Relaxed structures: Mn2P

In Mn2P, the spins of the Mn atoms were started parallel, alternating in sign from one plane of Mn to the next, or absent. The atoms, the lattice and the sizes of the moments relaxed in each state.

Mn2P (P-62m), spins ferromagnetic, relaxed in PBEsol (VASP):
{"group": "P-62m", "cell": {"a": 6.0, "c": 3.215}, "sites": [["Mn", "3f", 0, 0.7438, 0], ["Mn", "3g", 0, 0.4003, 0.5], ["P", "1b", 0, 0, 0.5], ["P", "2c", "1/3", "2/3", 0]]}

Mn2P (P-62m), spins ferromagnetic, relaxed in LDA (Quantum ESPRESSO) (doubtful):
{"group": "P-62m", "cell": {"a": 5.712, "c": 3.4}, "sites": [["Mn", "3f", 0, 0.7492, 0], ["Mn", "3g", 0, 0.4098, 0.5], ["P", "1b", 0, 0, 0.5], ["P", "2c", "1/3", "2/3", 0]]}

Mn2P (P-62m), spins ferromagnetic, relaxed in revTPSS (VASP):
{"group": "P-62m", "cell": {"a": 6.032, "c": 3.208}, "sites": [["Mn", "3f", 0, 0.7436, 0], ["Mn", "3g", 0, 0.3993, 0.5], ["P", "1b", 0, 0, 0.5], ["P", "2c", "1/3", "2/3", 0]]}

Mn2P (P-62m), no spin, relaxed in PBEsol (VASP):
{"group": "P-62m", "cell": {"a": 5.599, "c": 3.532}, "sites": [["Mn", "3f", 0, 0.7475, 0], ["Mn", "3g", 0, 0.4134, 0.5], ["P", "1b", 0, 0, 0.5], ["P", "2c", "1/3", "2/3", 0]]}

Mn2P (P-62m), no spin, relaxed in LDA (Quantum ESPRESSO):
{"group": "P-62m", "cell": {"a": 5.559, "c": 3.504}, "sites": [["Mn", "3f", 0, 0.7476, 0], ["Mn", "3g", 0, 0.4131, 0.5], ["P", "1b", 0, 0, 0.5], ["P", "2c", "1/3", "2/3", 0]]}

Mn2P (P-62m), no spin, relaxed in revTPSS (VASP):
{"group": "P-62m", "cell": {"a": 5.593, "c": 3.54}, "sites": [["Mn", "3f", 0, 0.7489, 0], ["Mn", "3g", 0, 0.416, 0.5], ["P", "1b", 0, 0, 0.5], ["P", "2c", "1/3", "2/3", 0]]}
